Relaxed structures: Nb3CN2

One point defect at a time was put into Nb3CN2: C vacancy; N-on-C antisite. The perfect cell has 24 atoms. Its lattice was held, and the atoms relaxed.

Nb3CN2 (P-6m2), relaxed in PBEsol (Quantum ESPRESSO):
{"group": "P-6m2", "cell": {"a": 2.966, "c": 8.545}, "sites": [["C", "1a", 0, 0, 0], ["N", "2g", 0, 0, 0.3369], ["Nb", "1d", "1/3", "2/3", 0.5], ["Nb", "2h", "1/3", "2/3", 0.1656]]}

A neutral C vacancy in Nb3CN2 (P-6m2), 24-atom cell, relaxed in PBEsol (Quantum ESPRESSO):
{"group": "P-6m2", "cell": {"a": 5.932, "c": 8.545}, "sites": [["C", "3j", 0.1653, 0.3307, 0], ["N", "2i", "2/3", "1/3", 0.3353], ["N", "6n", 0.1655, 0.3309, 0.3362], ["Nb", "1d", "1/3", "2/3", 0.5], ["Nb", "2h", "1/3", "2/3", 0.1656], ["Nb", "3k", 0.3346, 0.1673, 0.5], ["Nb", "6n", 0.3297, 0.1649, 0.1683]]}

A neutral N-on-C antisite in Nb3CN2 (P-6m2), 24-atom cell, relaxed in PBEsol (Quantum ESPRESSO):
{"group": "P-6m2", "cell": {"a": 5.932, "c": 8.545}, "sites": [["C", "3j", 0.0001, 0.5, 0], ["N", "1a", 0, 0, 0], ["N", "2g", 0, 0, 0.3359], ["N", "6n", 0.0017, 0.5008, 0.3359], ["Nb", "1f", "2/3", "1/3", 0.5], ["Nb", "2i", "2/3", "1/3", 0.1659], ["Nb", "3k", 0.1667, 0.3334, 0.5], ["Nb", "6n", 0.1668, 0.3336, 0.1659]]}
